Monoclinic Mg2CuF8 from first principles

Mg2CuF8 was derived from Ca2CuF8 (C2/m) by replacing Ca by Mg.

VASP relaxed the cell in r2SCAN, with PBE PAW potentials (F, Mg, Cu), a 520 eV cutoff, Gaussian smearing of 0.02 eV. That geometry also served for the hybrid HSE06 (VASP). A copy was also relaxed with PBEsol (GPAW) and the machine-learned potential SevenNet-0.

Computing times, on virtual CPUs of a shared Intel Xeon server
Method | k-points | One run
r2SCAN (VASP) | 5×5×6 | not given
r2SCAN (GPAW) | 5×5×6 | 2.5 min on 8 CPUs
PBEsol (GPAW) | 5×5×6 | 1.7 min on 8 CPUs
HSE06 (VASP) | 3×3×3 | not given
SevenNet-0 | n/a | under 1 s on 1 CPU
One run is the wall time to compute the 11-atom cell from scratch, at fixed geometry with those k-points, plus any analysis of its bands, orbitals and charges, which differs between methods.

The cell's proportions changed by 61% as it relaxed. The spins were started parallel, and another order may lie lower.

The crystal is monoclinic (C2/m). Its primitive cell in fractional coordinates:
a, b, c = 5.532, 5.532, 4.075 Å; α, β, γ = 86.62°, 86.62°, 73.13°
F 0.1553 0.1553 0.7024
F 0.8447 0.8447 0.2976
F 0.401 0.401 0.2732
F 0.599 0.599 0.7268
F 0.9071 0.3091 0.205
F 0.0929 0.6909 0.795
F 0.6909 0.0929 0.795
F 0.3091 0.9071 0.205
Mg 0.3746 0.3746 0.778
Mg 0.6254 0.6254 0.222
Cu 0 0 0

Mg has 6 F at 1.98 to 2.05 Å; Cu has 6 F at 1.77 to 1.87 Å.

At 0 K, SevenNet-0 finds no imaginary vibration in a supercell of 22 atoms.

Band gap (eV): r2SCAN gives 0.15, HSE06 gives 1.47, PBEsol gives 0.03
Formation energy (eV/atom): r2SCAN gives −2.577, PBEsol gives −2.279, SevenNet-0 gives −2.311
Spin moment per atom (μB): r2SCAN gives 0.09, HSE06 gives 0.09, PBEsol gives 0.09
Volume per atom (Å³): r2SCAN gives 10.82, PBEsol gives 11.05, SevenNet-0 gives 11.35
Bulk modulus (GPa): SevenNet-0 gives 53

The r2SCAN gap is so narrow that the bands may be crossed or inverted. PBEsol+DMFT in the program w2dynamics has no result, as its self-consistent loop didn't settle.